Relaxed structures from a DFT study of interstitial B in Ge (Fd-3m)

They can include metastable forms and reference structures, such as a clean host or a free molecule. Learned potentials proposed many of the starting structures, and made any amorphous part.

A periodic cell (BGe54, charge +1), relaxed in DD-RSH-CAM:
55
Lattice="8.5147 -8.5147 0 8.5147 0 8.5147 0 -8.5147 8.5147" pbc="T T T"
Ge 7.794 -6.53 1.979
Ge 1.977 -0.721 1.974
Ge 4.955 -3.556 2.132
Ge 3.535 -4.98 3.541
Ge 9.203 -10.653 3.556
Ge 6.375 -7.824 3.555
Ge 7.794 -9.233 4.966
Ge 4.952 -6.377 4.963
Ge 10.636 -6.398 4.981
Ge 2.136 -3.563 4.962
Ge 7.763 -3.447 5.027
Ge 5.066 -0.758 5.027
Ge 9.195 -13.491 6.401
Ge 6.378 -10.652 6.388
Ge 12.048 -10.633 6.373
Ge 3.537 -7.835 6.399
Ge 9.211 -7.819 6.396
Ge 6.398 -4.979 6.373
Ge 5.031 -3.482 7.731
Ge 7.797 -12.057 7.802
Ge 4.972 -9.232 7.801
Ge 10.647 -9.221 7.801
Ge 1.956 -6.558 7.815
Ge 7.809 -6.382 7.8
Ge 13.469 -6.394 7.783
Ge 10.637 -3.563 7.783
Ge 7.992 -0.525 7.938
Ge 12.106 -13.439 9.117
Ge 6.372 -13.487 9.2
Ge 3.539 -10.655 9.197
Ge 9.217 -10.634 9.218
Ge 14.965 -10.579 9.204
Ge 6.396 -7.814 9.218
Ge 12.067 -7.808 9.228
Ge 9.221 -4.963 9.228
B 9.194 -16.351 9.254
Ge 10.51 -15.037 10.526
Ge 10.641 -12.045 10.626
Ge 7.82 -9.21 10.636
Ge 13.483 -9.241 10.623
Ge 4.986 -6.39 10.627
Ge 10.637 -6.393 10.624
Ge 7.789 -3.546 10.622
Ge 6.393 -10.638 12.041
Ge 12.093 -16.419 12.091
Ge 9.129 -13.452 12.092
Ge 14.899 -13.478 12.062
Ge 12.066 -10.646 12.062
Ge 9.232 -7.797 12.07
Ge 13.48 -12.065 13.467
Ge 10.645 -9.233 13.462
Ge 7.797 -6.385 13.464
Ge 12.066 -13.48 14.894
Ge 14.971 -16.304 14.962
Ge 9.243 -10.573 14.965

A periodic cell (BGe54, net moment 1 μB), relaxed in DD-RSH-CAM:
55
Lattice="8.5147 -8.5147 0 8.5147 0 8.5147 0 -8.5147 8.5147" pbc="T T T"
Ge 7.903 -6.485 1.982
Ge 5.104 -3.689 2.197
Ge 2.344 -0.875 2.354
Ge 6.405 -7.77 3.518
Ge 9.189 -10.667 3.592
Ge 3.547 -4.99 3.584
Ge 7.789 -9.191 4.957
Ge 4.949 -6.411 4.995
Ge 10.613 -6.36 4.968
Ge 2.131 -3.553 4.974
Ge 7.835 -3.537 4.98
Ge 4.964 -0.724 4.97
Ge 9.141 -13.424 6.349
Ge 6.366 -10.604 6.388
Ge 12.04 -10.628 6.407
Ge 9.208 -7.788 6.4
Ge 6.373 -4.949 6.382
Ge 3.474 -7.768 6.479
Ge 7.76 -12.028 7.807
Ge 4.947 -9.228 7.837
Ge 10.622 -9.206 7.815
Ge 7.786 -6.361 7.802
Ge 13.43 -6.339 7.805
Ge 4.953 -3.539 7.801
Ge 10.638 -3.505 7.842
Ge 1.896 -6.313 7.895
Ge 7.714 -0.471 7.865
Ge 1.807 -8.895 8.531
B 8.845 -15.99 8.957
Ge 6.445 -13.551 9.229
Ge 11.996 -13.46 9.246
Ge 9.206 -10.633 9.238
Ge 14.881 -10.576 9.231
Ge 6.383 -7.799 9.233
Ge 12.047 -7.79 9.241
Ge 9.222 -4.958 9.234
Ge 3.71 -10.796 9.34
Ge 4.949 -6.364 10.614
Ge 7.793 -3.514 10.61
Ge 10.62 -12.029 10.678
Ge 7.794 -9.215 10.653
Ge 13.453 -9.203 10.673
Ge 10.628 -6.378 10.657
Ge 9.192 -13.511 12.025
Ge 14.864 -13.43 12.038
Ge 12.113 -16.257 12.131
Ge 6.408 -10.65 12.093
Ge 12.026 -10.603 12.1
Ge 9.209 -7.797 12.082
Ge 7.761 -6.354 13.434
Ge 13.454 -12.032 13.487
Ge 10.612 -9.2 13.526
Ge 14.811 -16.239 14.856
Ge 12.016 -13.442 14.909
Ge 9.167 -10.563 14.992

A periodic cell (BGe54, charge -1), relaxed in DD-RSH-CAM:
55
Lattice="8.5147 -8.5147 0 8.5147 0 8.5147 0 -8.5147 8.5147" pbc="T T T"
Ge 7.933 -6.519 1.983
Ge 5.137 -3.723 2.176
Ge 2.506 -1.008 2.455
Ge 6.402 -7.762 3.524
Ge 9.2 -10.667 3.582
Ge 3.558 -4.989 3.584
Ge 7.793 -9.196 4.946
Ge 4.958 -0.716 4.946
Ge 4.925 -6.431 5.021
Ge 10.614 -6.357 4.959
Ge 2.117 -3.557 4.958
Ge 7.862 -3.497 5.011
Ge 9.156 -13.416 6.331
Ge 6.364 -10.605 6.386
Ge 12.036 -10.627 6.386
Ge 9.209 -7.788 6.393
Ge 6.369 -4.938 6.372
Ge 3.432 -7.783 6.519
Ge 7.759 -12.04 7.796
Ge 4.935 -9.232 7.838
Ge 10.623 -9.21 7.809
Ge 7.785 -6.356 7.794
Ge 13.433 -6.338 7.789
Ge 4.943 -3.529 7.801
Ge 7.702 -0.394 7.822
Ge 1.844 -6.335 7.859
Ge 10.642 -3.486 7.851
Ge 1.743 -8.865 8.816
B 8.824 -15.989 8.935
Ge 6.477 -13.591 9.228
Ge 11.963 -13.478 9.205
Ge 9.201 -10.637 9.232
Ge 14.896 -10.541 9.187
Ge 6.378 -7.795 9.225
Ge 12.048 -7.787 9.233
Ge 9.223 -4.954 9.23
Ge 3.759 -10.837 9.331
Ge 7.787 -9.215 10.649
Ge 4.936 -6.351 10.592
Ge 7.792 -3.488 10.585
Ge 10.618 -12.04 10.67
Ge 13.458 -9.204 10.664
Ge 10.629 -6.376 10.657
Ge 9.175 -13.506 12.034
Ge 14.867 -13.419 12.011
Ge 12.125 -16.247 12.129
Ge 6.404 -10.66 12.091
Ge 12.02 -10.602 12.093
Ge 9.197 -7.79 12.081
Ge 7.745 -6.342 13.429
Ge 13.454 -12.034 13.476
Ge 10.606 -9.196 13.524
Ge 14.78 -16.252 14.823
Ge 12.01 -13.434 14.911
Ge 9.184 -10.499 15.054

A periodic cell (BGe54, charge -3), relaxed in DD-RSH-CAM:
55
Lattice="8.5147 -8.5147 0 8.5147 0 8.5147 0 -8.5147 8.5147" pbc="T T T"
Ge 7.979 -6.562 1.942
Ge 5.168 -3.761 2.232
Ge 2.484 -1.035 2.324
Ge 9.223 -10.656 3.527
Ge 6.417 -7.702 3.549
Ge 3.58 -5.023 3.641
Ge 7.817 -9.196 4.901
Ge 10.621 -6.397 4.906
Ge 2.126 -3.519 4.917
Ge 4.942 -0.709 4.917
Ge 4.834 -6.549 5.122
Ge 7.948 -3.446 5.093
Ge 9.134 -13.312 6.29
Ge 6.354 -4.947 6.302
Ge 6.389 -10.594 6.35
Ge 12.043 -10.624 6.382
Ge 9.206 -7.786 6.378
Ge 3.277 -7.877 6.766
Ge 7.746 -12.002 7.787
Ge 10.621 -9.203 7.814
Ge 7.771 -6.344 7.765
Ge 13.417 -6.333 7.777
Ge 1.738 -6.244 7.837
Ge 4.959 -3.536 7.782
Ge 7.671 -0.321 7.832
Ge 4.966 -9.264 7.854
Ge 10.687 -3.517 7.858
Ge 1.793 -8.897 8.733
B 8.86 -15.961 8.871
Ge 6.498 -13.605 9.225
Ge 11.934 -13.456 9.179
Ge 14.882 -10.515 9.177
Ge 6.4 -7.8 9.226
Ge 9.226 -4.97 9.221
Ge 3.821 -10.903 9.33
Ge 9.203 -10.633 9.256
Ge 12.053 -7.785 9.256
Ge 4.908 -6.363 10.54
Ge 7.795 -3.477 10.543
Ge 10.611 -12.052 10.704
Ge 7.793 -9.207 10.688
Ge 13.478 -9.189 10.703
Ge 10.627 -6.372 10.684
Ge 14.853 -13.423 11.96
Ge 12.096 -16.297 12.054
Ge 9.131 -13.525 12.051
Ge 6.434 -10.682 12.143
Ge 12.013 -10.592 12.111
Ge 9.213 -7.791 12.13
Ge 7.736 -6.309 13.424
Ge 13.462 -12.042 13.458
Ge 10.61 -9.209 13.564
Ge 14.741 -16.229 14.798
Ge 12 -13.477 14.867
Ge 9.247 -10.41 15.243

A periodic cell (BGe54, charge -2, net moment 1 μB), relaxed in DD-RSH-CAM:
55
Lattice="8.5147 -8.5147 0 8.5147 0 8.5147 0 -8.5147 8.5147" pbc="T T T"
Ge 7.962 -6.547 1.967
Ge 5.156 -3.752 2.192
Ge 2.482 -1.012 2.398
Ge 6.406 -7.734 3.537
Ge 9.208 -10.658 3.564
Ge 3.569 -5.005 3.606
Ge 7.797 -9.195 4.933
Ge 10.619 -6.367 4.942
Ge 2.122 -3.536 4.934
Ge 4.957 -0.711 4.935
Ge 7.884 -3.487 5.036
Ge 4.875 -6.49 5.067
Ge 9.159 -13.367 6.309
Ge 6.354 -4.948 6.342
Ge 6.368 -10.593 6.381
Ge 12.041 -10.624 6.382
Ge 9.205 -7.782 6.388
Ge 3.345 -7.824 6.625
Ge 7.755 -12.026 7.784
Ge 10.622 -9.204 7.81
Ge 7.775 -6.347 7.786
Ge 13.434 -6.337 7.777
Ge 4.951 -3.532 7.794
Ge 7.71 -0.366 7.843
Ge 4.931 -9.243 7.857
Ge 1.785 -6.294 7.863
Ge 10.656 -3.48 7.858
Ge 1.793 -8.896 8.766
B 8.862 -15.978 8.912
Ge 6.5 -13.607 9.222
Ge 11.95 -13.47 9.192
Ge 9.2 -10.636 9.239
Ge 14.895 -10.53 9.182
Ge 6.381 -7.796 9.227
Ge 12.054 -7.783 9.239
Ge 9.224 -4.952 9.224
Ge 3.781 -10.866 9.346
Ge 4.921 -6.354 10.576
Ge 7.792 -3.482 10.573
Ge 10.616 -12.045 10.681
Ge 7.789 -9.211 10.664
Ge 13.471 -9.196 10.678
Ge 10.629 -6.371 10.663
Ge 9.158 -13.513 12.038
Ge 14.86 -13.419 11.997
Ge 12.109 -16.269 12.102
Ge 6.412 -10.672 12.104
Ge 12.021 -10.598 12.095
Ge 9.205 -7.787 12.097
Ge 7.746 -6.325 13.43
Ge 13.457 -12.033 13.475
Ge 10.606 -9.207 13.529
Ge 14.781 -16.251 14.818
Ge 12.003 -13.446 14.9
Ge 9.194 -10.474 15.103

A periodic cell (BGe54, atomic moments summing to 0.6 μB), relaxed in r2SCAN:
55
Lattice="8.5147 -8.5147 0 8.5147 0 8.5147 0 -8.5147 8.5147" pbc="T T T"
Ge 2.088 -0.81 1.886
Ge 4.943 -3.546 2.14
Ge 7.602 -6.142 2.268
Ge 9.223 -10.661 3.483
Ge 3.529 -4.982 3.547
Ge 6.364 -7.811 3.556
Ge 7.825 -9.234 4.922
Ge 10.598 -6.4 4.935
Ge 4.951 -6.387 4.968
Ge 2.116 -3.558 4.957
Ge 4.951 -0.696 4.965
Ge 7.728 -3.423 5.075
Ge 6.425 -10.686 6.337
Ge 3.592 -7.891 6.342
Ge 9.198 -13.551 6.367
Ge 12.059 -10.65 6.368
Ge 9.213 -7.816 6.386
Ge 6.357 -4.969 6.411
Ge 2.027 -6.618 7.721
Ge 7.824 -12.087 7.789
Ge 5.016 -9.28 7.77
Ge 10.642 -9.237 7.78
Ge 7.789 -6.4 7.793
Ge 13.478 -6.415 7.781
Ge 4.915 -3.56 7.803
Ge 10.634 -3.6 7.752
Ge 7.963 -0.602 7.887
B 0.997 -8.198 8.896
Ge 3.591 -10.736 9.147
Ge 11.98 -13.564 9.2
Ge 6.299 -13.417 9.186
Ge 9.214 -10.636 9.216
Ge 14.931 -10.628 9.186
Ge 6.378 -7.824 9.22
Ge 12.057 -7.82 9.218
Ge 9.216 -4.983 9.216
Ge 9.924 -15.23 10.317
Ge 10.604 -12.067 10.634
Ge 7.788 -9.238 10.635
Ge 13.491 -9.239 10.615
Ge 4.921 -6.432 10.618
Ge 10.636 -6.402 10.625
Ge 7.772 -3.574 10.615
Ge 11.971 -16.379 11.991
Ge 14.869 -13.523 12.025
Ge 12.058 -10.658 12.043
Ge 6.348 -10.62 12.079
Ge 9.217 -7.818 12.052
Ge 9.141 -13.324 12.223
Ge 13.475 -12.089 13.448
Ge 7.768 -6.414 13.445
Ge 10.624 -9.261 13.454
Ge 14.94 -16.344 14.932
Ge 12.06 -13.53 14.864
Ge 9.22 -10.611 14.955
